Relaxed structures: YCuSTe

In YCuSTe, every Y atom was replaced by La or Gd. Each began in the structure of YCuSTe, and the atoms and the lattice relaxed within its symmetry.

YCuSTe (R-3m), relaxed in r2SCAN (VASP):
{"group": "R-3m", "cell": {"a": 4.389, "c": 34.044}, "sites": [["Cu", "6c", 0, 0, 0.3076], ["S", "6c", 0, 0, 0.1967], ["Te", "6c", 0, 0, 0.3847], ["Y", "6c", 0, 0, 0.1127]]}

LaCuSTe (R-3m), held on the lattice of YCuSTe, relaxed in PBEsol (VASP):
{"group": "R-3m", "cell": {"a": 4.343, "c": 33.445}, "sites": [["Cu", "6c", 0, 0, 0.3021], ["La", "6c", 0, 0, 0.1092], ["S", "6c", 0, 0, 0.1953], ["Te", "6c", 0, 0, 0.3809]]}

LaCuSTe (R-3m), held on the lattice of YCuSTe, relaxed in r2SCAN (VASP):
{"group": "R-3m", "cell": {"a": 4.389, "c": 34.045}, "sites": [["Cu", "6c", 0, 0, 0.303], ["La", "6c", 0, 0, 0.1094], ["S", "6c", 0, 0, 0.1958], ["Te", "6c", 0, 0, 0.3808]]}
